Relaxed structures: PdGeTe

One point defect at a time was put into PdGeTe: Pd-on-Ge antisite; Te-on-Ge antisite; Ge-on-Pd antisite. The perfect cell has 24 atoms. Its lattice was held, and the atoms relaxed.

PdGeTe (P213), relaxed in r2SCAN:
{"group": "P2_13", "cell": {"a": 6.329}, "sites": [["Ge", "4a", 0.1199, 0.8801, 0.3801], ["Pd", "4a", 0.0138, 0.0138, 0.0138], ["Te", "4a", 0.1262, 0.6262, 0.8738]]}

PdGeTe (P213), relaxed in PBEsol:
{"group": "P2_13", "cell": {"a": 6.266}, "sites": [["Ge", "4a", 0.1216, 0.8784, 0.3784], ["Pd", "4a", 0.0132, 0.0132, 0.0132], ["Te", "4a", 0.1278, 0.6278, 0.8722]]}

A neutral Pd-on-Ge antisite in PdGeTe (P213), 24-atom cell, relaxed in r2SCAN:
{"group": "R3", "cell": {"a": 8.95, "c": 21.923}, "sites": [["Ge", "3a", 0, 0, 0.8108], ["Ge", "9b", 0.0119, 0.2509, 0.5609], ["Ge", "9b", 0.0891, 0.4221, 0.731], ["Pd", "3a", 0, 0, 0.0061], ["Pd", "3a", 0, 0, 0.3208], ["Pd", "3a", 0, 0, 0.5047], ["Pd", "9b", 0.0072, 0.4911, 0.4977], ["Pd", "9b", 0.1495, 0.3406, 0.3295], ["Te", "3a", 0, 0, 0.2013], ["Te", "3a", 0, 0, 0.6872], ["Te", "9b", 0.0046, 0.7494, 0.9372], ["Te", "9b", 0.0873, 0.6677, 0.1002]]}

A neutral Pd-on-Ge antisite in PdGeTe (P213), 24-atom cell, relaxed in PBEsol:
{"group": "R3", "cell": {"a": 8.861, "c": 21.706}, "sites": [["Ge", "3a", 0, 0, 0.8118], ["Ge", "9b", 0.0096, 0.2505, 0.5604], ["Ge", "9b", 0.09, 0.421, 0.7304], ["Pd", "3a", 0, 0, 0.0053], ["Pd", "3a", 0, 0, 0.3233], ["Pd", "3a", 0, 0, 0.5042], ["Pd", "9b", 0.0062, 0.4919, 0.4976], ["Pd", "9b", 0.1497, 0.3403, 0.3294], ["Te", "3a", 0, 0, 0.2024], ["Te", "3a", 0, 0, 0.6869], ["Te", "9b", 0.001, 0.7541, 0.4334], ["Te", "9b", 0.0065, 0.75, 0.9374]]}

A neutral Te-on-Ge antisite in PdGeTe (P213), 24-atom cell, relaxed in r2SCAN:
{"group": "R3", "cell": {"a": 8.95, "c": 21.923}, "sites": [["Ge", "3a", 0, 0, 0.8127], ["Ge", "9b", 0.0044, 0.2517, 0.0644], ["Ge", "9b", 0.0083, 0.2509, 0.5618], ["Pd", "3a", 0, 0, 0.0085], ["Pd", "3a", 0, 0, 0.5062], ["Pd", "9b", 0.01, 0.4907, 0.4985], ["Pd", "9b", 0.1523, 0.3351, 0.3308], ["Te", "3a", 0, 0, 0.1807], ["Te", "3a", 0, 0, 0.3091], ["Te", "3a", 0, 0, 0.688], ["Te", "9b", 0.0024, 0.7494, 0.4381], ["Te", "9b", 0.0868, 0.6678, 0.6047]]}

A neutral Te-on-Ge antisite in PdGeTe (P213), 24-atom cell, relaxed in PBEsol:
{"group": "R3", "cell": {"a": 8.861, "c": 21.706}, "sites": [["Ge", "3a", 0, 0, 0.8138], ["Ge", "9b", 0.0027, 0.2519, 0.0641], ["Ge", "9b", 0.0052, 0.2496, 0.5616], ["Pd", "3a", 0, 0, 0.0086], ["Pd", "3a", 0, 0, 0.5058], ["Pd", "9b", 0.0098, 0.4912, 0.4988], ["Pd", "9b", 0.1533, 0.3344, 0.3309], ["Te", "3a", 0, 0, 0.1783], ["Te", "3a", 0, 0, 0.3091], ["Te", "3a", 0, 0, 0.6877], ["Te", "9b", 0.0004, 0.7534, 0.9384], ["Te", "9b", 0.0048, 0.7507, 0.4384]]}

A neutral Ge-on-Pd antisite in PdGeTe (P213), 24-atom cell, relaxed in r2SCAN:
{"group": "R3", "cell": {"a": 8.95, "c": 21.923}, "sites": [["Ge", "3a", 0, 0, 0.0171], ["Ge", "3a", 0, 0, 0.309], ["Ge", "3a", 0, 0, 0.8096], ["Ge", "9b", 0.0029, 0.2688, 0.0649], ["Ge", "9b", 0.008, 0.2547, 0.5636], ["Pd", "3a", 0, 0, 0.5069], ["Pd", "9b", 0.0095, 0.4944, 0.9968], ["Pd", "9b", 0.0112, 0.4897, 0.4973], ["Te", "3a", 0, 0, 0.1854], ["Te", "3a", 0, 0, 0.686], ["Te", "9b", 0.0042, 0.7504, 0.9359], ["Te", "9b", 0.084, 0.6702, 0.1034]]}

A neutral Ge-on-Pd antisite in PdGeTe (P213), 24-atom cell, relaxed in PBEsol:
{"group": "R3", "cell": {"a": 8.861, "c": 21.706}, "sites": [["Ge", "3a", 0, 0, 0.018], ["Ge", "3a", 0, 0, 0.3095], ["Ge", "3a", 0, 0, 0.8102], ["Ge", "9b", 0.0053, 0.2533, 0.5633], ["Ge", "9b", 0.0641, 0.3974, 0.7313], ["Pd", "3a", 0, 0, 0.5065], ["Pd", "9b", 0.0094, 0.4961, 0.9967], ["Pd", "9b", 0.0107, 0.4905, 0.4975], ["Te", "3a", 0, 0, 0.1842], ["Te", "3a", 0, 0, 0.6849], ["Te", "9b", 0.0062, 0.7527, 0.9364], ["Te", "9b", 0.0831, 0.6687, 0.1038]]}
